Relaxed structures: V3Cr2Ru

Films of V3Cr2Ru with (101) faces were cut to different thicknesses. Each has the bulk's composition, and bare surfaces. Indices refer to the conventional cell of the ordered crystal (P4/mmm). On the cubic axes of the simpler crystal in which Cr and Ru aren't told apart, (101) is of the type {310}. The in-plane lattice was held at the bulk's, and all atoms relaxed.

V3Cr2Ru (P4/mmm), relaxed in r2SCAN+rVV10:
{"group": "P4/mmm", "cell": {"a": 2.914, "c": 8.792}, "sites": [["Cr", "2h", 0.5, 0.5, 0.1651], ["Ru", "1d", 0.5, 0.5, 0.5], ["V", "1a", 0, 0, 0], ["V", "2g", 0, 0, 0.3238]]}

The (101) surface of V3Cr2Ru (P4/mmm), 5.5 Å film, relaxed in r2SCAN:
12
Lattice="9.2843 0 0 0 2.9206 0 0 0 17.6027" pbc="T T F"
V 5.673 0 6.73
Cr 0.921 1.46 6.689
V 8.478 0 7.401
Ru 3.84 1.46 7.434
V 1.84 0 8.259
Cr 6.561 1.46 8.318
V 4.692 0 9.344
Cr 9.255 1.46 9.285
V 7.338 0 10.202
Ru 2.692 1.46 10.169
V 0.859 0 10.873
Cr 5.61 1.46 10.913

The (101) surface of V3Cr2Ru (P4/mmm), 5.5 Å film, relaxed in PBEsol:
12
Lattice="9.2316 0 0 0 2.9023 0 0 0 17.6027" pbc="T T F"
V 5.664 0 6.733
Cr 0.925 1.451 6.715
V 8.434 0 7.401
Ru 3.814 1.451 7.424
V 1.837 0 8.284
Cr 6.528 1.451 8.326
V 4.658 0 9.318
Cr 9.198 1.451 9.277
V 7.292 0 10.202
Ru 2.68 1.451 10.178
V 0.831 0 10.869
Cr 5.569 1.451 10.887

The (101) surface of V3Cr2Ru (P4/mmm), 5.5 Å film, relaxed in r2SCAN+rVV10:
12
Lattice="9.2621 0 0 0 2.9136 0 0 0 17.6027" pbc="T T F"
V 5.66 0 6.724
Cr 0.924 1.457 6.692
V 8.454 0 7.403
Ru 3.826 1.457 7.433
V 1.835 0 8.266
Cr 6.545 1.457 8.318
V 4.68 0 9.337
Cr 9.233 1.457 9.285
V 7.324 0 10.2
Ru 2.69 1.457 10.17
V 0.856 0 10.879
Cr 5.592 1.457 10.911

The (101) surface of V3Cr2Ru (P4/mmm), 8.3 Å film, relaxed in r2SCAN:
18
Lattice="9.2843 0 0 0 2.9206 0 0 0 20.3578" pbc="T T F"
V 5.673 0 6.703
Cr 0.994 1.46 6.698
V 8.488 0 7.447
Ru 3.861 1.46 7.432
V 1.835 0 8.25
Cr 6.58 1.46 8.307
V 4.723 0 9.3
Cr 0.003 1.46 9.269
V 7.449 0 10.179
Ru 2.807 1.46 10.179
V 0.891 0 11.058
Cr 5.61 1.46 11.089
V 3.779 0 12.108
Cr 8.318 1.46 12.051
V 6.41 0 12.91
Ru 1.753 1.46 12.926
V 9.225 0 13.654
Cr 4.62 1.46 13.66

The (101) surface of V3Cr2Ru (P4/mmm), 8.3 Å film, relaxed in PBEsol:
18
Lattice="9.2316 0 0 0 2.9023 0 0 0 20.3578" pbc="T T F"
V 5.659 0 6.724
Cr 0.986 1.451 6.725
Ru 3.834 1.451 7.439
V 8.439 0 7.452
V 1.828 0 8.27
Cr 6.546 1.451 8.325
V 4.699 0 9.301
Cr 0.004 1.451 9.27
V 7.407 0 10.179
Ru 2.791 1.451 10.179
V 0.882 0 11.057
Cr 5.578 1.451 11.088
Cr 8.268 1.451 12.033
V 3.754 0 12.088
V 6.374 0 12.906
Ru 1.748 1.451 12.919
V 9.155 0 13.634
Cr 4.596 1.451 13.633

The (101) surface of V3Cr2Ru (P4/mmm), 8.3 Å film, relaxed in r2SCAN+rVV10:
18
Lattice="9.2621 0 0 0 2.9136 0 0 0 20.3578" pbc="T T F"
V 5.66 0 6.704
Cr 0.994 1.457 6.702
V 8.465 0 7.448
Ru 3.844 1.457 7.437
V 1.829 0 8.258
Cr 6.563 1.457 8.311
V 4.712 0 9.3
Cr 0.003 1.457 9.271
V 7.431 0 10.179
Ru 2.8 1.457 10.179
V 0.888 0 11.058
Cr 5.597 1.457 11.087
Cr 8.299 1.457 12.047
V 3.772 0 12.1
V 6.397 0 12.91
Ru 1.756 1.457 12.921
V 9.203 0 13.653
Cr 4.606 1.457 13.656

The (101) surface of V3Cr2Ru (P4/mmm), 11.0 Å film, relaxed in r2SCAN:
24
Lattice="9.2843 0 0 0 2.9206 0 0 0 23.113" pbc="T T F"
V 5.693 0 6.703
Cr 1.018 1.46 6.693
V 8.493 0 7.444
Ru 3.848 1.46 7.427
V 1.842 0 8.251
Cr 6.576 1.46 8.29
V 4.715 0 9.293
Cr 0.001 1.46 9.254
V 7.44 0 10.187
Ru 2.807 1.46 10.188
V 0.869 0 11.053
Cr 5.62 1.46 11.085
Cr 8.361 1.46 12.028
V 3.827 0 12.06
V 6.541 0 12.926
Ru 1.889 1.46 12.925
V 9.266 0 13.82
Cr 4.695 1.46 13.859
Cr 7.404 1.46 14.823
V 2.854 0 14.862
V 5.487 0 15.669
Ru 0.848 1.46 15.686
V 8.288 0 16.41
Cr 3.678 1.46 16.42

The (101) surface of V3Cr2Ru (P4/mmm), 11.0 Å film, relaxed in PBEsol:
24
Lattice="9.2316 0 0 0 2.9023 0 0 0 23.113" pbc="T T F"
V 5.673 0 6.73
Cr 1.007 1.451 6.731
Ru 3.815 1.451 7.443
V 8.439 0 7.453
V 1.828 0 8.282
Cr 6.539 1.451 8.315
V 4.689 0 9.301
Cr 9.228 1.451 9.263
V 7.397 0 10.193
Ru 2.788 1.451 10.198
V 0.856 0 11.059
Cr 5.59 1.451 11.09
Cr 8.311 1.451 12.023
V 3.814 0 12.054
V 6.504 0 12.92
Ru 1.881 1.451 12.915
V 9.212 0 13.812
Cr 4.673 1.451 13.85
V 2.841 0 14.831
Cr 7.362 1.451 14.798
V 5.462 0 15.66
Ru 0.855 1.451 15.67
V 8.228 0 16.383
Cr 3.662 1.451 16.381

The (101) surface of V3Cr2Ru (P4/mmm), 11.0 Å film, relaxed in r2SCAN+rVV10:
24
Lattice="9.2621 0 0 0 2.9136 0 0 0 23.113" pbc="T T F"
V 5.68 0 6.708
Cr 1.019 1.457 6.698
V 8.47 0 7.446
Ru 3.832 1.457 7.434
V 1.836 0 8.263
Cr 6.56 1.457 8.298
V 4.704 0 9.295
Cr 0.001 1.457 9.257
V 7.423 0 10.189
Ru 2.8 1.457 10.192
V 0.866 0 11.056
Cr 5.606 1.457 11.087
Cr 8.341 1.457 12.026
V 3.819 0 12.057
V 6.524 0 12.924
Ru 1.885 1.457 12.921
V 9.243 0 13.818
Cr 4.684 1.457 13.856
V 2.849 0 14.85
Cr 7.387 1.457 14.815
V 5.477 0 15.667
Ru 0.853 1.457 15.679
V 8.267 0 16.405
Cr 3.665 1.457 16.415
